Pb5C4Ge (Imm2)

This crystal was modelled from Si5C4Ge (Imm2; itself made from SiC by substitution) by replacing Si by Pb.

How was it computed?
We optimised the atoms and lattice with plane-wave r2SCAN in VASP, keeping the symmetry. For comparison we relaxed it with the machine-learned potential PET-MAD-S 1.6 and TPSS (VASP).

Computing times, on virtual CPUs of a shared Intel Xeon server
Method | k-points | One run
r2SCAN (VASP) | 8×8×8 | not given
r2SCAN (GPAW) | 8×8×8 | 29 min on 8 CPUs
TPSS (VASP) | 8×8×8 | not given
PET-MAD-S 1.6 | n/a | under 1 s on 1 CPU
One run is the wall time to compute the 10-atom cell from scratch, at fixed geometry with those k-points, plus any analysis of its bands, orbitals and charges, which differs between methods.

The formation energy's elemental references include diamond-cubic C. The density of states is a broadened average over interpolated bands, and can be 20% or more from the value at the Fermi level itself.

What does the calculation predict?
Formation energy (eV/atom): r2SCAN gives 1.208, PET-MAD-S 1.6 gives 1.250, TPSS gives 1.255
Volume per atom (Å³): r2SCAN gives 20.97, PET-MAD-S 1.6 gives 21.10, TPSS gives 21.77
Bulk modulus (GPa): PET-MAD-S 1.6 gives 71
Density of states at E_F (states/eV per atom): r2SCAN gives 0.10, TPSS gives 0.11

It has no band gap in r2SCAN.

What is known of its stability?
At 0 K, PET-MAD-S 1.6 finds no imaginary vibration in a supercell of 80 atoms. In r2SCAN it is unstable against its elements.

Where are the atoms?
The crystal is orthorhombic, Imm2 (No. 44), with a = 3.830 Å, b = 19.648 Å, c = 5.574 Å. Its sites are C 4d (0, 0.3923, 0.000), 4d (0, 0.2071, 0.005); Pb 4d (0, 0.1155, 0.263), 2b (0, 1/2, 0.175), 4d (0, 0.3002, 0.265); Ge 2a (0, 0, 0.007).